Relaxed structures: V5Al

In V5Al, a fraction x of the V atoms was replaced by Ti. Every composition used one cell of 6 atoms with 5 of these sites, and the atoms and the lattice relaxed.

V5Al (Cmmm), relaxed in PBEsol (our DFT code):
{"group": "Cmmm", "cell": {"a": 4.291, "b": 12.284, "c": 3.026}, "sites": [["Al", "2c", 0, 0.5, 0.5], ["V", "2a", 0, 0, 0], ["V", "4i", 0, 0.3205, 0], ["V", "4j", 0, 0.1622, 0.5]]}

V5Al (Cmmm), relaxed in vdW-DF2 (VASP):
{"group": "Cmmm", "cell": {"a": 4.37, "b": 12.594, "c": 3.122}, "sites": [["Al", "2c", 0, 0.5, 0.5], ["V", "2a", 0, 0, 0], ["V", "4i", 0, 0.3217, 0], ["V", "4j", 0, 0.1617, 0.5]]}

V5Al (Cmmm), relaxed in WC (GPAW):
{"group": "Cmmm", "cell": {"a": 4.295, "b": 12.34, "c": 3.04}, "sites": [["Al", "2c", 0, 0.5, 0.5], ["V", "2a", 0, 0, 0], ["V", "4i", 0, 0.3209, 0], ["V", "4j", 0, 0.1621, 0.5]]}

V5Al (Cmmm), relaxed in r2SCAN+D3(BJ) (our DFT code):
{"group": "Cmmm", "cell": {"a": 4.295, "b": 12.285, "c": 3.026}, "sites": [["Al", "2c", 0, 0.5, 0.5], ["V", "2a", 0, 0, 0], ["V", "4i", 0, 0.3206, 0], ["V", "4j", 0, 0.1619, 0.5]]}

V5Al (Cmmm), relaxed in HSEsol (our DFT code):
{"group": "Cmmm", "cell": {"a": 4.305, "b": 12.156, "c": 3.003}, "sites": [["Al", "2c", 0, 0.5, 0.5], ["V", "2a", 0, 0, 0], ["V", "4i", 0, 0.318, 0], ["V", "4j", 0, 0.1625, 0.5]]}

V5Al (Cmmm), relaxed in HSE06 (our DFT code):
{"group": "Cmmm", "cell": {"a": 4.333, "b": 12.263, "c": 3.03}, "sites": [["Al", "2c", 0, 0.5, 0.5], ["V", "2a", 0, 0, 0], ["V", "4i", 0, 0.3183, 0], ["V", "4j", 0, 0.1624, 0.5]]}

Ti2V3Al (Amm2), relaxed in PBEsol (our DFT code):
{"group": "Amm2", "cell": {"a": 3.064, "b": 4.454, "c": 12.756}, "sites": [["Al", "2b", 0.5, 0, 0.5087], ["Ti", "2a", 0, 0, 0.3244], ["Ti", "2a", 0, 0, 0.9974], ["V", "2a", 0, 0, 0.6806], ["V", "2b", 0.5, 0, 0.1643], ["V", "2b", 0.5, 0, 0.8246]]}

Ti3V2Al (Cmmm), unstable to distortion according to a learned potential, relaxed in PBEsol (our DFT code):
{"group": "Cmmm", "cell": {"a": 4.487, "b": 12.64, "c": 3.183}, "sites": [["Al", "2c", 0, 0.5, 0.5], ["Ti", "2a", 0, 0, 0], ["Ti", "4i", 0, 0.3218, 0], ["V", "4j", 0, 0.16, 0.5]]}

Ti3V2Al (Cmmm), unstable to distortion according to a learned potential, relaxed in vdW-DF2 (VASP):
{"group": "Cmmm", "cell": {"a": 4.563, "b": 12.927, "c": 3.287}, "sites": [["Al", "2c", 0, 0.5, 0.5], ["Ti", "2a", 0, 0, 0], ["Ti", "4i", 0, 0.3225, 0], ["V", "4j", 0, 0.1597, 0.5]]}

Ti3V2Al (Cmmm), unstable to distortion according to a learned potential, relaxed in WC (GPAW):
{"group": "Cmmm", "cell": {"a": 4.484, "b": 12.685, "c": 3.189}, "sites": [["Al", "2c", 0, 0.5, 0.5], ["Ti", "2a", 0, 0, 0], ["Ti", "4i", 0, 0.322, 0], ["V", "4j", 0, 0.1606, 0.5]]}

Ti3V2Al (Cmmm), unstable to distortion according to a learned potential, relaxed in r2SCAN+D3(BJ) (our DFT code):
{"group": "Cmmm", "cell": {"a": 4.524, "b": 12.555, "c": 3.191}, "sites": [["Al", "2c", 0, 0.5, 0.5], ["Ti", "2a", 0, 0, 0], ["Ti", "4i", 0, 0.3214, 0], ["V", "4j", 0, 0.1567, 0.5]]}

Ti3V2Al (Cmmm), unstable to distortion according to a learned potential, relaxed in HSEsol (our DFT code):
{"group": "Cmmm", "cell": {"a": 4.527, "b": 12.341, "c": 3.211}, "sites": [["Al", "2c", 0, 0.5, 0.5], ["Ti", "2a", 0, 0, 0], ["Ti", "4i", 0, 0.3191, 0], ["V", "4j", 0, 0.1554, 0.5]]}

Ti3V2Al (Cmmm), unstable to distortion according to a learned potential, relaxed in HSE06 (our DFT code) (doubtful: it relaxed to a cell whose proportions differ from the given one's by over 8%):
{"group": "Cmmm", "cell": {"a": 4.51, "b": 12.165, "c": 3.38}, "sites": [["Al", "2c", 0, 0.5, 0.5], ["Ti", "2a", 0, 0, 0], ["Ti", "4i", 0, 0.3194, 0], ["V", "4j", 0, 0.1591, 0.5]]}

Ti4VAl (Amm2), unstable to distortion according to a learned potential, relaxed in PBEsol (our DFT code):
{"group": "Amm2", "cell": {"a": 3.872, "b": 3.929, "c": 12.395}, "sites": [["Al", "2b", 0.5, 0, 0.4976], ["Ti", "2a", 0, 0, 0.3358], ["Ti", "2a", 0, 0, 0.6667], ["Ti", "2a", 0, 0, 0.9956], ["Ti", "2b", 0.5, 0, 0.1708], ["V", "2b", 0.5, 0, 0.8335]]}

Ti5Al (Cmmm), relaxed in vdW-DF2 (VASP):
{"group": "Cmmm", "cell": {"a": 4.114, "b": 12.422, "c": 4.101}, "sites": [["Al", "2c", 0, 0.5, 0.5], ["Ti", "2a", 0, 0, 0], ["Ti", "4i", 0, 0.3344, 0], ["Ti", "4j", 0, 0.165, 0.5]]}

Ti5Al (Cmmm), relaxed in r2SCAN+D3(BJ) (our DFT code):
{"group": "Cmmm", "cell": {"a": 4.045, "b": 12.14, "c": 4.025}, "sites": [["Al", "2c", 0, 0.5, 0.5], ["Ti", "2a", 0, 0, 0], ["Ti", "4i", 0, 0.334, 0], ["Ti", "4j", 0, 0.1652, 0.5]]}

Ti5Al (Cmmm), relaxed in HSE06 (our DFT code):
{"group": "Cmmm", "cell": {"a": 4.071, "b": 12.219, "c": 4.052}, "sites": [["Al", "2c", 0, 0.5, 0.5], ["Ti", "2a", 0, 0, 0], ["Ti", "4i", 0, 0.3333, 0], ["Ti", "4j", 0, 0.1664, 0.5]]}
